Trigonal Cu2CdSnO4 from first principles

This crystal was modelled from Cu2ZnSnO4 (P-3m1; itself made from CuInO2 by substitution) by replacing Zn by Cd, then rearranging the Cd and Sn atoms into a pattern of space group P-31m.

The geometry is from PBEsol (our DFT code, 420 eV cutoff) under symmetry constraints. Single-point runs followed with PBEsol+U (VASP; U = 7 eV on Cu d). Values from the machine-learned potential MACE-MPA-0 follow a separate relaxation.

Computing times, on virtual CPUs of a shared Intel Xeon (Granite Rapids) server
Method | k-points | One run
PBEsol (our DFT code) | 6×6×3 | 2.5 min on 1 CPU
r2SCAN (our DFT code) | 6×6×3 | 87 s on 1 CPU
HSEsol (our DFT code) | 3×3×2 | 3 min on 4 CPUs
MACE-MPA-0 | n/a | under 1 s on 1 CPU
One run is the wall time to compute the 24-atom cell from scratch, at fixed geometry with those k-points, plus any analysis of its bands, orbitals and charges, which differs between methods.

The density of states is a broadened average over interpolated bands, and can be 20% or more from the value at the Fermi level itself. The orbitals' densities at the program's own Fermi level add up to more than the PBEsol density of states. Two such values in three are over 10% too low, and some by half. A review of the runs doubts the density of states, as the average over energy may be centred away from the program's own Fermi level.

{"space_group": "P-31m (No. 162)", "abc_angstrom": [5.758, 5.758, 11.522], "angles": [90, 90, 120], "sites": [["O", "6k", 0, 0.3051, 0.0959], ["O", "6k", 0, 0.3604, 0.4094], ["Cu", "6k", 0, 0.3229, 0.2505], ["Cd", "2c", 0.3333, 0.6667, 0], ["Sn", "1a", 0, 0, 0], ["Sn", "2d", 0.3333, 0.6667, 0.5], ["Cd", "1b", 0, 0, 0.5]]}

Method | Formation energy (eV/atom) | Volume per atom (Å³) | Bulk modulus (GPa) | Density of states within 0.4 eV of E_F (states/eV per atom)
PBEsol | −1.011 | 13.78 | n/a | 0.17
PBEsol+U | n/a | n/a | n/a | 0.13
MACE-MPA-0 | −1.144 | 14.49 | 105 | n/a

It has no band gap in PBEsol, and the states at the Fermi level are mainly Cu d and O p.

At 0 K, MACE-MPA-0 finds no imaginary vibration at the zone centre. In PBEsol another ordering, of space group P312, lies 2 meV/atom lower.